Computed properties of Cs3AuS (P63/mmc)

Cs3AuS was built from Cs3AgS (P63/mmc; itself made from Cs3AuO by substitution) by replacing Ag by Au.

r2SCAN: meta-GGA DFT (VASP), gave the structure
HSE06@PBE: hybrid DFT (GPAW), at the r2SCAN geometry
PBEsol: plane-wave DFT (VASP), relaxed for itself

Computing times, on virtual CPUs of a shared server
Method | k-points | One run
r2SCAN (VASP) | 3×3×3 | not given
r2SCAN (GPAW) | 3×3×3 | 10 min on 2 CPUs
PBEsol (VASP) | 3×3×3 | not given
HSE06@PBE (GPAW) | 2×2×2 | 1.8 min on 4 CPUs
One run is the wall time to compute the 10-atom cell from scratch, at fixed geometry with those k-points, plus any analysis of its bands, orbitals and charges, which differs between methods.

A machine-learned potential finds that this structure, once disturbed, distorts and gains at least 45 meV per atom. The HSE06@PBE k-mesh misses a band edge, which was reached by a step of 0.12 eV along the r2SCAN bands. The formation energy's elemental references include the S8 molecule.

The crystal is hexagonal (P63/mmc). Its primitive cell in JSON:
{"lattice_angstrom": [[8.3237, 0.0, 0.0], [-4.1619, 7.2086, 0.0], [0.0, 0.0, 8.5549]], "species": ["S", "S", "Au", "Au", "Cs", "Cs", "Cs", "Cs", "Cs", "Cs"], "fractional": [[0.0, 0.0, 0.0], [0.0, 0.0, 0.5], [0.6667, 0.3333, 0.25], [0.3333, 0.6667, 0.75], [0.1703, 0.3406, 0.25], [0.8297, 0.1703, 0.75], [0.3406, 0.1703, 0.75], [0.6594, 0.8297, 0.25], [0.1703, 0.8297, 0.25], [0.8297, 0.6594, 0.75]]}

Property | Method and value
Band gap (eV) | r2SCAN gives 2.03, HSE06@PBE gives 2.67, PBEsol gives 1.79
Formation energy (eV/atom) | r2SCAN gives −0.726, PBEsol gives −0.555
Volume per atom (Å³) | r2SCAN gives 51.33, PBEsol gives 48.82
Harmonic-mean electron mass (m_e) | r2SCAN gives 0.602

In r2SCAN the gap is indirect; the valence edge is mainly S p.

At 0 K, PBEsol finds a vibration that is very soft or unstable.